Trigonal AuInSeTe from first principles

This crystal was derived from CuInSeTe (P3m1; itself made from PdTe by substitution) by replacing Cu by Au.

How was it computed?
We optimised the atoms and lattice with plane-wave PBE, keeping the symmetry. For comparison we relaxed it with the machine-learned potential PET-OMat-S and r2SCAN.

Computing times, on virtual CPUs of a shared Intel Xeon (Granite Rapids) server
Method | k-points | One run
PBE | 10×10×5 | 93 s on 1 CPU
r2SCAN | 10×10×5 | 97 s on 1 CPU
HSE06 | 6×6×3 | 2.7 min on 4 CPUs
PET-OMat-S | n/a | under 1 s on 1 CPU
One run is the wall time to compute the 4-atom cell from scratch, at fixed geometry with those k-points, plus any analysis of its bands, orbitals and charges, which differs between methods.

A machine-learned potential finds that this structure, once disturbed, distorts and gains at least 109 meV per atom. The density of states is a broadened average over interpolated bands, and can be 20% or more from the value at the Fermi level itself. The Fermi velocity is from interpolated bands, which at times puts it 10 to 20% too low.

Where are the atoms?
The crystal is trigonal (P3m1). Its primitive cell in JSON:
{"lattice_angstrom": [[4.0943, 0.0, 0.0], [-2.0472, 3.5458, 0.0], [0.0, 0.0, 7.0654]], "species": ["Au", "Se", "In", "Te"], "fractional": [[0.0, 0.0, 0.4935], [0.3333, 0.6667, 0.2605], [0.0, 0.0, 0.0223], [0.6667, 0.3333, 0.7237]]}

What does the calculation predict?
Property | PBE | PET-OMat-S | r2SCAN
Formation energy (eV/atom) | −0.112 | −0.125 | −0.159
Volume per atom (Å³) | 25.64 | 25.69 | 24.93
Density of states at E_F (states/eV per atom) | 0.49 | n/a | 0.40
Mean Fermi velocity (10⁵ m/s) | 6.0 | n/a | 6.0

It has no band gap in PBE.

What is known of its stability?
At 0 K, PET-OMat-S finds it unstable against strain.